Crystal record: Mg3ZnSn2Si2N8 (C2)

This crystal was built from Mg2SnSiN4 (I-4; itself made from MgSiN2 by substitution) by replacing 25% of the Mg by Zn in an ordered pattern.

VASP relaxed the cell in PBE, with PBE PAW potentials (N, Mg, Si, Zn, Sn_d), a 520 eV cutoff, Gaussian smearing of 0.02 eV. That geometry also served for the hybrid HSE06@PBE (GPAW). A copy was also relaxed with the machine-learned potential PET-MAD-S 1.6.

Computing times, on virtual CPUs of a shared server
Method | k-points | One run
PBE (VASP) | 5×5×4 | not given
HSE06@PBE (GPAW) | 3×3×2 | 4.8 min on 4 CPUs
PET-MAD-S 1.6 | n/a | under 1 s on 1 CPU
One run is the wall time to compute the 16-atom cell from scratch, at fixed geometry with those k-points, plus any analysis of its bands, orbitals and charges, which differs between methods.

Band gap (eV): PBE gives 1.79, HSE06@PBE gives 3.03
Formation energy (eV/atom): PBE gives −0.636, PET-MAD-S 1.6 gives −0.818
Volume per atom (Å³): PBE gives 12.38, PET-MAD-S 1.6 gives 12.09
Bulk modulus (GPa): PET-MAD-S 1.6 gives 155
Harmonic-mean electron mass (m_e): PBE gives 0.227

In PBE the gap is nearly direct in this ordered cell; the valence edge is mainly N p.

At 0 K, PET-MAD-S 1.6 finds no imaginary vibration at the zone centre.

The crystal is monoclinic (C2). Its primitive cell in extended XYZ format, in Å:
16
Lattice="2.3604 2.3602 -4.4439 -2.3604 -2.3602 -4.4439 -4.7205 4.7202 0" pbc="T T T"
N -3.39 5.763 -5.661
N -3.4 1.033 -5.674
N -3.685 3.397 -3.229
N -1.32 1.032 -7.655
N -1.321 3.687 -5.674
N -1.331 -1.042 -5.661
N -3.4 3.688 -7.655
N -1.036 1.324 -3.229
Zn 0 0 -8.879
Mg -2.36 2.36 -4.453
Mg -2.376 4.722 -2.222
Mg -2.344 -0.002 -2.222
Si -4.713 2.37 -2.222
Si -0.007 2.35 -2.222
Sn 0 0 -4.445
Sn -2.36 2.36 -8.887